Tetragonal SnCuO2 from first principles

This crystal was derived from SnZnO2 (P4mm; itself made from SnO by substitution) by replacing Zn by Cu. Relaxed with PBE+D3(BJ) (our DFT code) in place of PBE+D3(BJ) (VASP), this cell has proportions that differ by 3%, so its geometry is uncertain.

We optimised the atoms and lattice with plane-wave PBE+D3(BJ) in VASP, keeping the symmetry. We then ran r2SCAN (our DFT code) on the result. For comparison we relaxed it with LDA (our DFT code).

Computing times, on virtual CPUs of a shared Intel Xeon (Granite Rapids) server
Method | k-points | One run
PBE+D3(BJ) (VASP) | 10×10×9 | not given
LDA (our DFT code) | 10×10×9 | 31 s on 1 CPU
r2SCAN (our DFT code) | 10×10×9 | 48 s on 1 CPU
One run is the wall time to compute the 4-atom cell from scratch, at fixed geometry with those k-points, plus any analysis of its bands, orbitals and charges, which differs between methods.

The density of states is a broadened average over interpolated bands, and can be 20% or more from the value at the Fermi level itself. The Fermi velocity is from interpolated bands, which at times puts it 10 to 20% too low.

Property | PBE+D3(BJ) | r2SCAN | LDA
Formation energy (eV/atom) | −0.819 | n/a | −1.013
Volume per atom (Å³) | 15.28 | n/a | 14.98
Bulk modulus (GPa) | 39 | n/a | 40
Density of states at E_F (states/eV per atom) | 0.47 | 0.36 | 0.31
Shear modulus (GPa) | 16 | n/a | 15
Highest phonon at Γ (cm⁻¹) | 529 | n/a | 578
Mean Fermi velocity (10⁵ m/s) | 3.2 | 3.9 | 4.1

It has no band gap in PBE+D3(BJ), and the states at the Fermi level are mainly O p and Cu d. In our DFT code, PBE+D3(BJ) gives a density of states at E_F of 0.40 states/eV per atom.

At 0 K, PBE+D3(BJ) finds no imaginary vibration at the zone centre.

The crystal is tetragonal (P4mm). Its primitive cell in fractional coordinates:
a, b, c = 3.848, 3.848, 4.128 Å; α, β, γ = 90°, 90°, 90°
O 0.5 0 0.0511
O 0 0.5 0.0511
Cu 0 0 0.135
Sn 0.5 0.5 0.7627